Relaxed structures: La2S3

In La2S3, a fraction x of the S atoms was replaced by Se. Every composition used one cell of 20 atoms with 12 of these sites, and the atoms and the lattice relaxed.

La2S3 (Pnma), relaxed in HSE06 (our DFT code):
{"group": "Pnma", "cell": {"a": 7.596, "b": 4.147, "c": 15.868}, "sites": [["La", "4c", 0.1469, 0.25, 0.7955], ["La", "4c", 0.2358, 0.75, 0.5443], ["S", "4c", 0.0114, 0.25, 0.6095], ["S", "4c", 0.1281, 0.75, 0.9329], ["S", "4c", 0.145, 0.25, 0.2194]]}

La2S3 (Pnma), relaxed in PBEsol (our DFT code):
{"group": "Pnma", "cell": {"a": 7.489, "b": 4.118, "c": 15.638}, "sites": [["La", "4c", 0.1444, 0.25, 0.7951], ["La", "4c", 0.236, 0.75, 0.544], ["S", "4c", 0.0088, 0.25, 0.6103], ["S", "4c", 0.1291, 0.75, 0.9327], ["S", "4c", 0.1449, 0.25, 0.22]]}

La2S3 (Pnma), relaxed in r2SCAN (our DFT code):
{"group": "Pnma", "cell": {"a": 7.628, "b": 4.163, "c": 15.919}, "sites": [["La", "4c", 0.1462, 0.25, 0.7954], ["La", "4c", 0.2357, 0.75, 0.5441], ["S", "4c", 0.0116, 0.25, 0.6093], ["S", "4c", 0.1285, 0.75, 0.9329], ["S", "4c", 0.1462, 0.25, 0.2196]]}

La2S3 (Pnma), relaxed in N12 (VASP):
{"group": "Pnma", "cell": {"a": 7.503, "b": 4.111, "c": 15.659}, "sites": [["La", "4c", 0.1452, 0.25, 0.7951], ["La", "4c", 0.2356, 0.75, 0.5441], ["S", "4c", 0.0117, 0.25, 0.6094], ["S", "4c", 0.1295, 0.75, 0.9326], ["S", "4c", 0.1466, 0.25, 0.2201]]}

La2S3 (Pnma), relaxed in r2SCAN+SOC (our DFT code):
{"group": "Pnma", "cell": {"a": 7.628, "b": 4.162, "c": 15.919}, "sites": [["La", "4c", 0.1461, 0.25, 0.7954], ["La", "4c", 0.2357, 0.75, 0.5441], ["S", "4c", 0.0117, 0.25, 0.6093], ["S", "4c", 0.1285, 0.75, 0.9328], ["S", "4c", 0.1463, 0.25, 0.2196]]}

La2S3 (Pnma), relaxed in HISS (our DFT code):
{"group": "Pnma", "cell": {"a": 7.596, "b": 4.146, "c": 15.883}, "sites": [["La", "4c", 0.1475, 0.25, 0.7958], ["La", "4c", 0.2356, 0.75, 0.5444], ["S", "4c", 0.0114, 0.25, 0.6095], ["S", "4c", 0.1281, 0.75, 0.9331], ["S", "4c", 0.1449, 0.25, 0.2193]]}

La2S3 (Pnma), relaxed in LDA (CP2K):
{"group": "Pnma", "cell": {"a": 7.455, "b": 4.101, "c": 15.589}, "sites": [["La", "4c", 0.1443, 0.25, 0.7954], ["La", "4c", 0.2355, 0.75, 0.5444], ["S", "4c", 0.0077, 0.25, 0.6107], ["S", "4c", 0.1287, 0.75, 0.9329], ["S", "4c", 0.1442, 0.25, 0.2201]]}

La8Se3S9 (Pm), relaxed in PBEsol (our DFT code):
{"group": "Pm", "cell": {"a": 7.595, "b": 4.132, "c": 15.827, "beta": 90.02}, "sites": [["La", "1a", 0.247, 0, 0.4581], ["La", "1a", 0.3467, 0, 0.7045], ["La", "1a", 0.7463, 0, 0.0416], ["La", "1a", 0.8612, 0, 0.7974], ["La", "1b", 0.1403, 0.5, 0.2042], ["La", "1b", 0.2651, 0.5, 0.9549], ["La", "1b", 0.6401, 0.5, 0.2946], ["La", "1b", 0.7645, 0.5, 0.5431], ["S", "1a", 0.1293, 0, 0.0667], ["S", "1a", 0.3518, 0, 0.2813], ["S", "1a", 0.491, 0, 0.8913], ["S", "1a", 0.6294, 0, 0.4324], ["S", "1a", 0.852, 0, 0.2182], ["S", "1a", 0.991, 0, 0.6099], ["S", "1b", 0.1435, 0.5, 0.7803], ["S", "1b", 0.3729, 0.5, 0.5678], ["S", "1b", 0.8753, 0.5, 0.9321], ["Se", "1b", 0.0065, 0.5, 0.3889], ["Se", "1b", 0.5064, 0.5, 0.1105], ["Se", "1b", 0.6399, 0.5, 0.7223]]}

La8Se3S9 (Pm), relaxed in r2SCAN (our DFT code):
{"group": "Pm", "cell": {"a": 7.728, "b": 4.181, "c": 16.112, "beta": 90.06}, "sites": [["La", "1a", 0.247, 0, 0.4576], ["La", "1a", 0.345, 0, 0.7039], ["La", "1a", 0.7458, 0, 0.0421], ["La", "1a", 0.8594, 0, 0.7978], ["La", "1b", 0.1425, 0.5, 0.2042], ["La", "1b", 0.2654, 0.5, 0.9551], ["La", "1b", 0.6426, 0.5, 0.2947], ["La", "1b", 0.7655, 0.5, 0.5431], ["S", "1a", 0.1279, 0, 0.0667], ["S", "1a", 0.3511, 0, 0.2816], ["S", "1a", 0.4873, 0, 0.8926], ["S", "1a", 0.6286, 0, 0.4327], ["S", "1a", 0.8511, 0, 0.2179], ["S", "1a", 0.9885, 0, 0.6089], ["S", "1b", 0.1448, 0.5, 0.7807], ["S", "1b", 0.3727, 0.5, 0.5673], ["S", "1b", 0.8751, 0.5, 0.9323], ["Se", "1b", 0.0092, 0.5, 0.3895], ["Se", "1b", 0.5091, 0.5, 0.1099], ["Se", "1b", 0.6414, 0.5, 0.7215]]}

La8Se3S9 (Pm), relaxed in N12 (VASP):
{"group": "Pm", "cell": {"a": 7.61, "b": 4.128, "c": 15.861, "beta": 90.06}, "sites": [["La", "1a", 0.2484, 0, 0.4574], ["La", "1a", 0.3434, 0, 0.704], ["La", "1a", 0.7466, 0, 0.0421], ["La", "1a", 0.8585, 0, 0.7981], ["La", "1b", 0.1425, 0.5, 0.2043], ["La", "1b", 0.2655, 0.5, 0.9548], ["La", "1b", 0.6425, 0.5, 0.2946], ["La", "1b", 0.766, 0.5, 0.5433], ["S", "1a", 0.1295, 0, 0.0667], ["S", "1a", 0.3516, 0, 0.2808], ["S", "1a", 0.4875, 0, 0.8925], ["S", "1a", 0.6305, 0, 0.4324], ["S", "1a", 0.8515, 0, 0.2185], ["S", "1a", 0.9883, 0, 0.6089], ["S", "1b", 0.1434, 0.5, 0.7803], ["S", "1b", 0.3723, 0.5, 0.5674], ["S", "1b", 0.8738, 0.5, 0.9323], ["Se", "1b", 0.0095, 0.5, 0.3894], ["Se", "1b", 0.5089, 0.5, 0.11], ["Se", "1b", 0.6395, 0.5, 0.7223]]}

La4Se3S3 (Pmc21), relaxed in HSE06 (our DFT code):
{"group": "Pmc2_1", "cell": {"a": 4.209, "b": 16.357, "c": 7.735}, "sites": [["La", "2a", 0, 0.0413, 0.644], ["La", "2a", 0, 0.2958, 0.7724], ["La", "2b", 0.5, 0.2055, 0.242], ["La", "2b", 0.5, 0.4448, 0.343], ["S", "2a", 0, 0.3146, 0.3749], ["S", "2b", 0.5, 0.0321, 0.3516], ["S", "2b", 0.5, 0.354, 0.9938], ["Se", "2a", 0, 0.1389, 0.0096], ["Se", "2a", 0, 0.471, 0.6366], ["Se", "2b", 0.5, 0.1813, 0.6321]]}

La4Se3S3 (Pmc21), relaxed in PBEsol (our DFT code):
{"group": "Pmc2_1", "cell": {"a": 4.181, "b": 16.039, "c": 7.641}, "sites": [["La", "2a", 0, 0.0409, 0.6406], ["La", "2a", 0, 0.2965, 0.7713], ["La", "2b", 0.5, 0.2074, 0.2418], ["La", "2b", 0.5, 0.4478, 0.3494], ["S", "2a", 0, 0.3157, 0.3746], ["S", "2b", 0.5, 0.032, 0.3507], ["S", "2b", 0.5, 0.3579, 0.9939], ["Se", "2a", 0, 0.1394, 0.0066], ["Se", "2a", 0, 0.4724, 0.6378], ["Se", "2b", 0.5, 0.1816, 0.6333]]}

La4Se3S3 (Pmc21), relaxed in r2SCAN (our DFT code):
{"group": "Pmc2_1", "cell": {"a": 4.225, "b": 16.386, "c": 7.771}, "sites": [["La", "2a", 0, 0.0412, 0.6435], ["La", "2a", 0, 0.2958, 0.7724], ["La", "2b", 0.5, 0.206, 0.242], ["La", "2b", 0.5, 0.4455, 0.3443], ["S", "2a", 0, 0.3149, 0.374], ["S", "2b", 0.5, 0.0319, 0.3504], ["S", "2b", 0.5, 0.3545, 0.9929], ["Se", "2a", 0, 0.1393, 0.0103], ["Se", "2a", 0, 0.4712, 0.6383], ["Se", "2b", 0.5, 0.1816, 0.632]]}

La4Se3S3 (Pmc21), relaxed in N12 (VASP):
{"group": "Pmc2_1", "cell": {"a": 4.174, "b": 16.163, "c": 7.648}, "sites": [["La", "2a", 0, 0.04, 0.6434], ["La", "2a", 0, 0.2957, 0.7721], ["La", "2b", 0.5, 0.2057, 0.2428], ["La", "2b", 0.5, 0.4444, 0.343], ["S", "2a", 0, 0.3146, 0.3738], ["S", "2b", 0.5, 0.0315, 0.3514], ["S", "2b", 0.5, 0.3534, 0.993], ["Se", "2a", 0, 0.1391, 0.0097], ["Se", "2a", 0, 0.472, 0.6362], ["Se", "2b", 0.5, 0.1807, 0.6347]]}

La4Se3S3 (Pmc21), relaxed in r2SCAN+SOC (our DFT code):
{"group": "Pmc2_1", "cell": {"a": 4.225, "b": 16.384, "c": 7.771}, "sites": [["La", "2a", 0, 0.0412, 0.6433], ["La", "2a", 0, 0.2958, 0.7724], ["La", "2b", 0.5, 0.206, 0.2419], ["La", "2b", 0.5, 0.4456, 0.3445], ["S", "2a", 0, 0.3149, 0.374], ["S", "2b", 0.5, 0.0319, 0.3503], ["S", "2b", 0.5, 0.3546, 0.9929], ["Se", "2a", 0, 0.1393, 0.0103], ["Se", "2a", 0, 0.4712, 0.6384], ["Se", "2b", 0.5, 0.1816, 0.632]]}

La4Se3S3 (Pmc21), relaxed in HISS (our DFT code):
{"group": "Pmc2_1", "cell": {"a": 4.208, "b": 16.384, "c": 7.734}, "sites": [["La", "2a", 0, 0.0416, 0.6447], ["La", "2a", 0, 0.2958, 0.7725], ["La", "2b", 0.5, 0.2052, 0.2418], ["La", "2b", 0.5, 0.4442, 0.3417], ["S", "2a", 0, 0.3143, 0.3749], ["S", "2b", 0.5, 0.0321, 0.352], ["S", "2b", 0.5, 0.3536, 0.994], ["Se", "2a", 0, 0.1388, 0.0099], ["Se", "2a", 0, 0.4707, 0.6365], ["Se", "2b", 0.5, 0.1815, 0.6319]]}

La4Se3S3 (Pmc21), relaxed in LDA (CP2K):
{"group": "Pmc2_1", "cell": {"a": 4.161, "b": 15.98, "c": 7.615}, "sites": [["La", "2a", 0, 0.0413, 0.6406], ["La", "2a", 0, 0.2967, 0.7711], ["La", "2b", 0.5, 0.2073, 0.2409], ["La", "2b", 0.5, 0.4483, 0.3506], ["S", "2a", 0, 0.3159, 0.3746], ["S", "2b", 0.5, 0.0321, 0.3516], ["S", "2b", 0.5, 0.3585, 0.9946], ["Se", "2a", 0, 0.1392, 0.006], ["Se", "2a", 0, 0.4722, 0.6379], ["Se", "2b", 0.5, 0.1817, 0.6321]]}

La8Se11S (Pm), relaxed in PBEsol (our DFT code):
{"group": "Pm", "cell": {"a": 7.794, "b": 4.244, "c": 16.224, "beta": 90.03}, "sites": [["La", "1a", 0.1413, 0, 0.7998], ["La", "1a", 0.2618, 0, 0.039], ["La", "1a", 0.64, 0, 0.7058], ["La", "1a", 0.7648, 0, 0.4569], ["La", "1b", 0.234, 0.5, 0.544], ["La", "1b", 0.3595, 0.5, 0.294], ["La", "1b", 0.7407, 0.5, 0.9564], ["La", "1b", 0.8598, 0.5, 0.2049], ["S", "1b", 0.1265, 0.5, 0.9334], ["Se", "1a", 0.0049, 0, 0.6115], ["Se", "1a", 0.1471, 0, 0.2182], ["Se", "1a", 0.3719, 0, 0.4321], ["Se", "1a", 0.5067, 0, 0.8896], ["Se", "1a", 0.6466, 0, 0.2793], ["Se", "1a", 0.8725, 0, 0.0668], ["Se", "1b", 0.352, 0.5, 0.7217], ["Se", "1b", 0.4931, 0.5, 0.1083], ["Se", "1b", 0.6266, 0.5, 0.5683], ["Se", "1b", 0.856, 0.5, 0.7804], ["Se", "1b", 0.9944, 0.5, 0.3893]]}

La8Se11S (Pm), relaxed in r2SCAN (our DFT code):
{"group": "Pm", "cell": {"a": 7.937, "b": 4.291, "c": 16.525, "beta": 90.0}, "sites": [["La", "1a", 0.1433, 0, 0.8002], ["La", "1a", 0.2623, 0, 0.0393], ["La", "1a", 0.6417, 0, 0.7055], ["La", "1a", 0.7648, 0, 0.4568], ["La", "1b", 0.2337, 0.5, 0.5441], ["La", "1b", 0.358, 0.5, 0.2943], ["La", "1b", 0.7398, 0.5, 0.9564], ["La", "1b", 0.8585, 0.5, 0.2046], ["S", "1b", 0.1264, 0.5, 0.9334], ["Se", "1a", 0.0079, 0, 0.6101], ["Se", "1a", 0.1485, 0, 0.2179], ["Se", "1a", 0.3727, 0, 0.4322], ["Se", "1a", 0.5093, 0, 0.8906], ["Se", "1a", 0.6482, 0, 0.2797], ["Se", "1a", 0.8737, 0, 0.0664], ["Se", "1b", 0.3504, 0.5, 0.7212], ["Se", "1b", 0.4898, 0.5, 0.1072], ["Se", "1b", 0.6256, 0.5, 0.5683], ["Se", "1b", 0.8545, 0.5, 0.7813], ["Se", "1b", 0.9908, 0.5, 0.3904]]}

La8Se11S (Pm), relaxed in N12 (VASP):
{"group": "Pm", "cell": {"a": 7.817, "b": 4.247, "c": 16.272, "beta": 90.0}, "sites": [["La", "1a", 0.1421, 0, 0.8004], ["La", "1a", 0.2626, 0, 0.0389], ["La", "1a", 0.6405, 0, 0.7055], ["La", "1a", 0.7648, 0, 0.4565], ["La", "1b", 0.2334, 0.5, 0.5444], ["La", "1b", 0.3586, 0.5, 0.2943], ["La", "1b", 0.741, 0.5, 0.9562], ["La", "1b", 0.8592, 0.5, 0.2049], ["S", "1b", 0.1279, 0.5, 0.9333], ["Se", "1a", 0.0068, 0, 0.6105], ["Se", "1a", 0.1478, 0, 0.2185], ["Se", "1a", 0.3709, 0, 0.4321], ["Se", "1a", 0.5093, 0, 0.8903], ["Se", "1a", 0.647, 0, 0.279], ["Se", "1a", 0.8722, 0, 0.0668], ["Se", "1b", 0.351, 0.5, 0.7221], ["Se", "1b", 0.4908, 0.5, 0.1074], ["Se", "1b", 0.6271, 0.5, 0.5684], ["Se", "1b", 0.8552, 0.5, 0.7802], ["Se", "1b", 0.9917, 0.5, 0.3901]]}

La2Se3 (Pnma), relaxed in HSE06 (our DFT code):
{"group": "Pnma", "cell": {"a": 7.929, "b": 4.296, "c": 16.517}, "sites": [["La", "4c", 0.1421, 0.25, 0.7954], ["La", "4c", 0.2344, 0.75, 0.5435], ["Se", "4c", 0.008, 0.25, 0.6096], ["Se", "4c", 0.126, 0.75, 0.9326], ["Se", "4c", 0.1476, 0.25, 0.2194]]}

La2Se3 (Pnma), relaxed in PBEsol (our DFT code):
{"group": "Pnma", "cell": {"a": 7.815, "b": 4.263, "c": 16.264}, "sites": [["La", "4c", 0.1399, 0.25, 0.7949], ["La", "4c", 0.2347, 0.75, 0.5432], ["Se", "4c", 0.0054, 0.25, 0.6104], ["Se", "4c", 0.1275, 0.75, 0.9324], ["Se", "4c", 0.1472, 0.25, 0.2202]]}

La2Se3 (Pnma), relaxed in r2SCAN (our DFT code):
{"group": "Pnma", "cell": {"a": 7.964, "b": 4.31, "c": 16.56}, "sites": [["La", "4c", 0.1412, 0.25, 0.7951], ["La", "4c", 0.2345, 0.75, 0.5433], ["Se", "4c", 0.0089, 0.25, 0.6092], ["Se", "4c", 0.1265, 0.75, 0.9324], ["Se", "4c", 0.1491, 0.25, 0.2196]]}

La2Se3 (Pnma), relaxed in N12 (VASP):
{"group": "Pnma", "cell": {"a": 7.846, "b": 4.267, "c": 16.305}, "sites": [["La", "4c", 0.14, 0.25, 0.7949], ["La", "4c", 0.2344, 0.75, 0.5435], ["Se", "4c", 0.0079, 0.25, 0.6095], ["Se", "4c", 0.1281, 0.75, 0.9323], ["Se", "4c", 0.1482, 0.25, 0.2205]]}

La2Se3 (Pnma), relaxed in r2SCAN+SOC (our DFT code):
{"group": "Pnma", "cell": {"a": 7.964, "b": 4.309, "c": 16.561}, "sites": [["La", "4c", 0.1411, 0.25, 0.7951], ["La", "4c", 0.2345, 0.75, 0.5433], ["Se", "4c", 0.0089, 0.25, 0.6092], ["Se", "4c", 0.1265, 0.75, 0.9324], ["Se", "4c", 0.1491, 0.25, 0.2197]]}
